Relaxed structures: Ti2NbCN2

In Ti2NbCN2, one C atom in 4 was replaced by B or Se. All runs used one cell of 24 atoms, in which the atoms and the lattice relaxed.

B substituting for C in Ti2NbCN2 (P3m1), 1 in 4, relaxed in PBE (Quantum ESPRESSO):
{"group": "P3m1", "cell": {"a": 6.148, "c": 7.529}, "sites": [["B", "1a", 0, 0, 0.5072], ["C", "3d", 0.0006, 0.5003, 0.5078], ["N", "1b", "1/3", "2/3", 0.839], ["N", "1c", "2/3", "1/3", 0.1527], ["N", "3d", 0.167, 0.334, 0.1544], ["N", "3d", 0.3344, 0.1672, 0.8378], ["Nb", "1b", "1/3", "2/3", 0.3371], ["Nb", "3d", 0.3352, 0.1676, 0.3337], ["Ti", "1a", 0, 0, 0.9986], ["Ti", "1c", "2/3", "1/3", 0.6647], ["Ti", "3d", 0.1688, 0.3376, 0.6705], ["Ti", "3d", 0.5005, 0.001, 0.9961]]}

Se substituting for C in Ti2NbCN2 (P3m1), 1 in 4, relaxed in PBE (Quantum ESPRESSO):
{"group": "P3m1", "cell": {"a": 6.245, "c": 7.66}, "sites": [["C", "3d", 0.5001, 0.0001, 0.5081], ["N", "1b", "1/3", "2/3", 0.852], ["N", "1c", "2/3", "1/3", 0.126], ["N", "3d", 0.166, 0.3319, 0.158], ["N", "3d", 0.3294, 0.1647, 0.8382], ["Nb", "1b", "1/3", "2/3", 0.3453], ["Nb", "3d", 0.3744, 0.1872, 0.3161], ["Se", "1a", 0, 0, 0.5062], ["Ti", "1a", 0, 0, 0.992], ["Ti", "1c", "2/3", "1/3", 0.6633], ["Ti", "3d", 0.0033, 0.5016, 0.9969], ["Ti", "3d", 0.1839, 0.3678, 0.6878]]}
